Relaxed structures: Ta2C

One point defect at a time was put into Ta2C: C vacancy; Ta vacancy; Ta interstitial. The perfect cell has 27 atoms. Its lattice was held, and the atoms relaxed.

A neutral Ta interstitial in Ta2C (P-3m1), 27-atom cell, relaxed in PBEsol (GPAW):
{"group": "R-3m", "cell": {"a": 9.294, "c": 14.771}, "sites": [["C", "3a", 0, 0, 0], ["C", "6c", 0, 0, 0.3417], ["C", "18f", 0, 0.3338, 0], ["Ta", "3b", 0, 0, 0.5], ["Ta", "18h", 0.0782, 0.5391, 0.2533], ["Ta", "18h", 0.1089, 0.2178, 0.252], ["Ta", "18h", 0.11, 0.22, 0.9132]]}
